Relaxed structures: Na2TlSbI6

One point defect at a time was put into Na2TlSbI6: Na vacancy (site 1 of 2); I vacancy (site 2 of 2). The perfect cell has 30 atoms. Its lattice was held, and the atoms relaxed.

Na2TlSbI6 (R3), relaxed in r2SCAN:
{"group": "R3", "cell": {"a": 8.051, "c": 22.259}, "sites": [["I", "9b", 0.018, 0.3423, 0.9183], ["I", "9b", 0.0535, 0.6978, 0.0774], ["Na", "3a", 0, 0, 0.5145], ["Na", "3a", 0, 0, 0.999], ["Sb", "3a", 0, 0, 0.3276], ["Tl", "3a", 0, 0, 0.816]]}

Na2TlSbI6 (R3), relaxed in PBEsol:
{"group": "R3", "cell": {"a": 7.97, "c": 21.849}, "sites": [["I", "9b", 0.0078, 0.3567, 0.4165], ["I", "9b", 0.0241, 0.6404, 0.2552], ["Na", "3a", 0, 0, 0.4845], ["Na", "3a", 0, 0, 0.9998], ["Sb", "3a", 0, 0, 0.6729], ["Tl", "3a", 0, 0, 0.1839]]}

A neutral Na vacancy (site 1 of 2) in Na2TlSbI6 (R3), 30-atom cell, spin-polarized, relaxed in r2SCAN:
29
Lattice="-8.0513 0 0 4.0256 -6.9726 0 0 0 22.2595" pbc="T T T"
I -3.048 -4.506 1.622
I -6.404 -2.08 1.622
I -2.625 -0.387 1.622
Tl 0 -4.648 3.198
Na -4.026 -2.324 3.949
I -1.465 -6.891 5.553
I 2.674 -4.795 5.553
I -1.21 -2.259 5.553
Sb 0 0 7.26
Na 0 -4.648 7.371
I 1.652 -6.761 9.136
I -2.656 -5.022 9.136
I 1.004 -2.162 9.136
Tl -4.026 -2.324 10.743
Na 0 0 11.513
I -1.15 -6.926 13.065
I 2.548 -4.506 13.065
I -1.397 -2.513 13.065
Sb 0 -4.648 14.763
Na -4.026 -2.324 15.054
I 1.303 -6.718 16.559
I -2.444 -4.742 16.559
I 1.141 -2.485 16.559
Na 0 -4.648 18.777
Tl 0 0 18.788
I -5.284 -4.524 20.314
I -1.491 -2.314 20.314
I -5.302 -0.134 20.314
Sb -4.026 -2.324 22.206

A neutral Na vacancy (site 1 of 2) in Na2TlSbI6 (R3), 30-atom cell, spin-polarized, relaxed in PBEsol:
29
Lattice="-7.97 0 0 3.985 -6.9023 0 0 0 21.849" pbc="T T T"
I -2.951 -4.447 1.604
I -6.361 -2.124 1.604
I -2.644 -0.332 1.604
Tl 0 -4.602 3.136
Na -3.985 -2.301 3.858
I -1.47 -6.776 5.422
I 2.618 -4.788 5.422
I -1.148 -2.241 5.422
Sb 0 0 7.106
Na 0 -4.602 7.268
I 1.628 -6.734 8.989
I -2.661 -4.945 8.989
I 1.033 -2.125 8.989
Tl -3.985 -2.301 10.544
Na 0 0 11.313
I -1.089 -6.872 12.813
I 2.511 -4.409 12.813
I -1.422 -2.523 12.813
Sb 0 -4.602 14.48
Na -3.985 -2.301 14.839
I 1.332 -6.63 16.277
I -2.422 -4.741 16.277
I 1.091 -2.434 16.277
Tl 0 0 18.353
Na 0 -4.602 18.496
I -5.167 -4.484 19.924
I -1.503 -2.233 19.924
I -5.285 -0.185 19.924
Sb -3.985 -2.301 21.761

A neutral I vacancy (site 2 of 2) in Na2TlSbI6 (R3), 30-atom cell, spin-polarized, relaxed in r2SCAN:
29
Lattice="-8.0513 0 0 4.0256 -6.9726 0 0 0 22.2595" pbc="T T T"
I -3.018 -4.443 1.685
I -6.408 -2.051 1.693
I -2.637 -0.36 1.75
Tl 0.106 -4.573 3.426
Na -3.998 -2.372 4.048
I -1.428 -6.959 5.559
I 2.6 -4.59 5.647
I -1.245 -2.361 5.818
Na 0.071 -4.899 7.401
Sb -7.851 -0.221 7.382
I 1.827 -6.889 9.274
I -2.445 -5.218 9.316
Tl -4.076 -2.432 10.481
Na -4.09 -6.852 11.686
I -1.492 -2.508 12.785
I -1.21 -6.961 12.972
I 2.491 -4.461 12.966
Sb -0.082 -4.635 14.657
Na -4.065 -2.292 14.794
I 0.997 -6.731 16.476
I -2.45 -4.426 16.49
I 1.249 -2.619 16.464
Tl -4.046 -6.929 18.235
Na -0.027 -4.588 18.855
I -5.288 -4.528 20.421
I -1.453 -2.219 20.418
I -5.382 -0.058 20.406
Na -4.043 -6.922 22.221
Sb -4.03 -2.284 22.155

A neutral I vacancy (site 2 of 2) in Na2TlSbI6 (R3), 30-atom cell, spin-polarized, relaxed in PBEsol:
29
Lattice="-7.97 0 0 3.985 -6.9023 0 0 0 21.849" pbc="T T T"
Na -3.998 -6.847 0.002
I -2.925 -4.379 1.661
I -6.349 -2.074 1.682
I -2.648 -0.32 1.729
Tl 0.09 -4.527 3.378
Na -3.951 -2.355 3.991
I -1.417 -6.855 5.441
I 2.586 -4.637 5.514
I -1.193 -2.34 5.698
Sb -7.776 -0.177 7.248
Na 0.079 -4.821 7.294
I 1.803 -6.831 9.125
I -2.451 -5.127 9.166
Tl -4.034 -2.391 10.297
Na -4.043 -6.791 11.505
I -1.512 -2.521 12.53
I 2.437 -4.359 12.681
I -5.119 -0.011 12.678
Sb -0.089 -4.59 14.356
Na -4.031 -2.275 14.573
I 1.035 -6.647 16.175
I -2.437 -4.444 16.193
I 1.182 -2.563 16.154
Tl 3.951 -6.864 17.907
Na -0.026 -4.55 18.51
I -5.192 -4.488 20.015
I -1.448 -2.166 20.024
I -5.353 -0.098 20
Sb -3.988 -2.255 21.733
